Crystal record: KCeTiO4 (P4/nmm)

KCeTiO4 was built from KLaTiO4 (P4/nmm) by replacing La by Ce.

PBEsol: plane-wave DFT (VASP), gave the structure
MACE-MPA-0: machine-learned potential, relaxed for itself

Computing times, on virtual CPUs of a shared server
Method | k-points | One run
PBEsol (VASP) | 9×9×3 | 4.5 min on 8 CPUs
MACE-MPA-0 | n/a | under 1 s on 1 CPU
One run is the wall time to compute the 14-atom cell from scratch, at fixed geometry with those k-points, plus any analysis of its bands, orbitals and charges, which differs between methods.

The density of states is a broadened average over interpolated bands, and can be 20% or more from the value at the Fermi level itself. The orbitals' densities at the program's own Fermi level add up to more than the PBEsol density of states. Two such values in three are over 10% too low, and some by half. PBEsol often misses the gap of magnetic compounds like this one. The spins were started parallel, and another order may lie lower.

Property | Method and value
Formation energy (eV/atom) | PBEsol gives −3.032, MACE-MPA-0 gives −3.091
Spin moment per atom (μB) | PBEsol gives 0.10
Volume per atom (Å³) | PBEsol gives 13.69, MACE-MPA-0 gives 14.51
Bulk modulus (GPa) | MACE-MPA-0 gives 84
Density of states within 0.4 eV of E_F (states/eV per atom) | PBEsol gives 0.67

It has no band gap in PBEsol, and the states at the Fermi level are mainly Ce f.

At 0 K, MACE-MPA-0 finds it unstable, with imaginary vibration in a supercell of 56 atoms (down to 103i cm⁻¹).

The crystal is tetragonal (P4/nmm). Its primitive cell in fractional coordinates:
a, b, c = 3.812, 3.812, 13.19 Å; α, β, γ = 90°, 90°, 90°
O 0 0 0.2186
O 0.5 0.5 0.2186
O 0.5 0.5 0.7814
O 0 0 0.7814
O 0 0.5 0.6151
O 0.5 0 0.3849
O 0 0.5 0.9357
O 0.5 0 0.0643
K 0 0.5 0.4063
K 0.5 0 0.5937
Ti 0.5 0 0.252
Ti 0 0.5 0.748
Ce 0 0.5 0.1029
Ce 0.5 0 0.8971